Crystal record: LuBiTa2Se8 (Cm)

This crystal was built from ScTaSe4 (Cmc21; itself made from LaTaO4 by substitution) by replacing 50% of the Sc by Lu in an ordered pattern, then replacing Sc by Bi.

VASP relaxed the cell in PBE, with PBE PAW potentials (Se, Lu_3, Ta_pv, Bi_d), a 450 eV cutoff, Gaussian smearing of 0.02 eV. That geometry also served for the hybrid HSE06 (VASP). A copy was also relaxed with the machine-learned potential PET-MAD-S 1.6.

Computing times, on virtual CPUs of a shared server
Method | k-points | One run
PBE (VASP) | 6×6×4 | 3.6 min on 8 CPUs
r2SCAN (VASP) | 6×6×4 | 8.3 min on 8 CPUs
HSE06 (VASP) | 3×3×2 | 9.5 min on 12 CPUs
PET-MAD-S 1.6 | n/a | under 1 s on 1 CPU
One run is the wall time to compute the 12-atom cell from scratch, at fixed geometry with those k-points, plus any analysis of its bands, orbitals and charges, which differs between methods.

The HSE06 k-mesh misses a band edge, which was reached by a step of 0.22 eV along the PBE bands. Spin-orbit coupling is left out of the properties listed below, though the crystal holds Bi.

Monoclinic, Cm (No. 8), with a = 19.232 Å, b = 5.131 Å, c = 7.095 Å, β = 92.1°
Lu 2a (0.7818, 0, 0.929)
Bi 2a (0.2090, 0, 0.406)
Se 2a (0.9013, 0, 0.166), 2a (0.1052, 0, 0.700), 2a (0.4774, 0, 0.918), 2a (0.5223, 0, 0.428), 2a (0.7100, 0, 0.587), 2a (0.2906, 0, 0.053), 2a (0.6533, 0, 0.087), 2a (0.3476, 0, 0.555)
Ta 2a (0.5875, 0, 0.781), 2a (0.4141, 0, 0.259)

At 0 K, PET-MAD-S 1.6 finds a vibration that is very soft or unstable.

Method | Band gap (eV) | Formation energy (eV/atom) | Volume per atom (Å³) | Harmonic-mean electron mass (m_e)
PBE | 0.52 | −0.665 | 29.15 | 0.371
HSE06 | 1.05 | n/a | n/a | n/a
PET-MAD-S 1.6 | n/a | −0.784 | 27.84 | n/a

In PBE the gap is indirect; the valence edge is mainly Se p; the conduction edge is mainly Ta d.